Monoclinic Pb3Zn3SeTe5 from first principles

The starting structure is that of PbTe (Fm-3m), with 1/2 of the Pb replaced by Zn and 1/6 of the Te replaced by Se in one ordered arrangement.

How was it computed?
r2SCAN: meta-GGA DFT (VASP), gave the structure
PBEsol: plane-wave DFT (VASP), relaxed for itself
PET-OMAD-S: machine-learned potential, relaxed for itself

Computing times, on virtual CPUs of a shared Intel Xeon server
Method | k-points | One run
r2SCAN (VASP) | 5×8×3 | not given
r2SCAN (GPAW) | 5×8×3 | 20 min on 8 CPUs
PBEsol (VASP) | 5×8×3 | not given
MVS (VASP) | 5×8×3 | not given
HSE06 (VASP) | 3×4×2 | not given
PET-OMAD-S | n/a | under 1 s on 1 CPU
One run is the wall time to compute the 12-atom cell from scratch, at fixed geometry with those k-points, plus any analysis of its bands, orbitals and charges, which differs between methods.

A machine-learned potential finds that this structure, once disturbed, distorts and gains at least 92 meV per atom.

What does the calculation predict?
Formation energy (eV/atom): r2SCAN gives −0.329, PBEsol gives −0.229, PET-OMAD-S gives −0.243
Volume per atom (Å³): r2SCAN gives 28.27, PBEsol gives 27.07, PET-OMAD-S gives 26.95
Bulk modulus (GPa): PET-OMAD-S gives 49

It has no band gap in r2SCAN.

What is known of its stability?
At 0 K, PET-OMAD-S finds it unstable, with imaginary vibration at the zone centre (down to 88i cm⁻¹).

Where are the atoms?
The crystal is monoclinic (P2/m). Its primitive cell in extended XYZ format, in Å:
12
Lattice="7.513 0 0.1445 0 4.3373 0 0.2082 0 10.4148" pbc="T T T"
Zn 6.467 2.169 8.864
Zn 0.104 0 5.207
Zn 1.254 2.169 1.695
Se 0 0 0
Te 3.757 2.169 0.072
Te 5.437 0 7.146
Te 6.611 2.169 3.663
Te 1.11 2.169 6.897
Te 2.284 0 3.414
Pb 2.561 0 8.698
Pb 3.861 2.169 5.28
Pb 5.16 0 1.862